Relaxed structures: In6N2P3As

In In6N2P3As, every In atom was replaced by Al or Ga. Each began in the structure of In6N2P3As, and the atoms and the lattice relaxed within its symmetry.

In6N2P3As (P3m1), relaxed in r2SCAN (VASP):
{"group": "P3m1", "cell": {"a": 3.983, "c": 19.723}, "sites": [["As", "1b", "1/3", "2/3", 0.7964], ["In", "1b", "1/3", "2/3", 0.3474], ["In", "1b", "1/3", "2/3", 0.6631], ["In", "1b", "1/3", "2/3", 0.9911], ["In", "1c", "2/3", "1/3", 0.1692], ["In", "1c", "2/3", "1/3", 0.4848], ["In", "1c", "2/3", "1/3", 0.8535], ["N", "1b", "1/3", "2/3", 0.4577], ["N", "1c", "2/3", "1/3", 0.9632], ["P", "1b", "1/3", "2/3", 0.1206], ["P", "1c", "2/3", "1/3", 0.2981], ["P", "1c", "2/3", "1/3", 0.6149]]}

In6N2P3As (P3m1), relaxed in PBEsol (VASP):
{"group": "P3m1", "cell": {"a": 3.959, "c": 19.714}, "sites": [["As", "1b", "1/3", "2/3", 0.7958], ["In", "1b", "1/3", "2/3", 0.3479], ["In", "1b", "1/3", "2/3", 0.6627], ["In", "1b", "1/3", "2/3", 0.9911], ["In", "1c", "2/3", "1/3", 0.1696], ["In", "1c", "2/3", "1/3", 0.4839], ["In", "1c", "2/3", "1/3", 0.8548], ["N", "1b", "1/3", "2/3", 0.4578], ["N", "1c", "2/3", "1/3", 0.9638], ["P", "1b", "1/3", "2/3", 0.1205], ["P", "1c", "2/3", "1/3", 0.298], ["P", "1c", "2/3", "1/3", 0.6142]]}

Al6N2P3As (P3m1), relaxed in r2SCAN (VASP):
{"group": "P3m1", "cell": {"a": 3.638, "c": 17.968}, "sites": [["Al", "1b", "1/3", "2/3", 0.3518], ["Al", "1b", "1/3", "2/3", 0.6635], ["Al", "1b", "1/3", "2/3", 0.9873], ["Al", "1c", "2/3", "1/3", 0.1686], ["Al", "1c", "2/3", "1/3", 0.4822], ["Al", "1c", "2/3", "1/3", 0.8571], ["As", "1b", "1/3", "2/3", 0.7991], ["N", "1b", "1/3", "2/3", 0.4565], ["N", "1c", "2/3", "1/3", 0.9617], ["P", "1b", "1/3", "2/3", 0.1186], ["P", "1c", "2/3", "1/3", 0.3001], ["P", "1c", "2/3", "1/3", 0.6137]]}

Al6N2P3As (P3m1), relaxed in PBEsol (VASP):
{"group": "P3m1", "cell": {"a": 3.633, "c": 18.028}, "sites": [["Al", "1b", "1/3", "2/3", 0.3523], ["Al", "1b", "1/3", "2/3", 0.6629], ["Al", "1b", "1/3", "2/3", 0.9874], ["Al", "1c", "2/3", "1/3", 0.169], ["Al", "1c", "2/3", "1/3", 0.4812], ["Al", "1c", "2/3", "1/3", 0.8581], ["As", "1b", "1/3", "2/3", 0.7985], ["N", "1b", "1/3", "2/3", 0.457], ["N", "1c", "2/3", "1/3", 0.9626], ["P", "1b", "1/3", "2/3", 0.1184], ["P", "1c", "2/3", "1/3", 0.3002], ["P", "1c", "2/3", "1/3", 0.6127]]}

Ga6N2P3As (P3m1), relaxed in r2SCAN (VASP):
{"group": "P3m1", "cell": {"a": 3.665, "c": 18.138}, "sites": [["As", "1b", "1/3", "2/3", 0.797], ["Ga", "1b", "1/3", "2/3", 0.3479], ["Ga", "1b", "1/3", "2/3", 0.6626], ["Ga", "1b", "1/3", "2/3", 0.9912], ["Ga", "1c", "2/3", "1/3", 0.1692], ["Ga", "1c", "2/3", "1/3", 0.4844], ["Ga", "1c", "2/3", "1/3", 0.8546], ["N", "1b", "1/3", "2/3", 0.4562], ["N", "1c", "2/3", "1/3", 0.962], ["P", "1b", "1/3", "2/3", 0.1212], ["P", "1c", "2/3", "1/3", 0.2986], ["P", "1c", "2/3", "1/3", 0.6152]]}

Ga6N2P3As (P3m1), relaxed in PBEsol (VASP):
{"group": "P3m1", "cell": {"a": 3.654, "c": 18.132}, "sites": [["As", "1b", "1/3", "2/3", 0.7967], ["Ga", "1b", "1/3", "2/3", 0.3482], ["Ga", "1b", "1/3", "2/3", 0.6623], ["Ga", "1b", "1/3", "2/3", 0.9912], ["Ga", "1c", "2/3", "1/3", 0.1694], ["Ga", "1c", "2/3", "1/3", 0.4837], ["Ga", "1c", "2/3", "1/3", 0.8556], ["N", "1b", "1/3", "2/3", 0.4563], ["N", "1c", "2/3", "1/3", 0.9625], ["P", "1b", "1/3", "2/3", 0.1211], ["P", "1c", "2/3", "1/3", 0.2985], ["P", "1c", "2/3", "1/3", 0.6146]]}
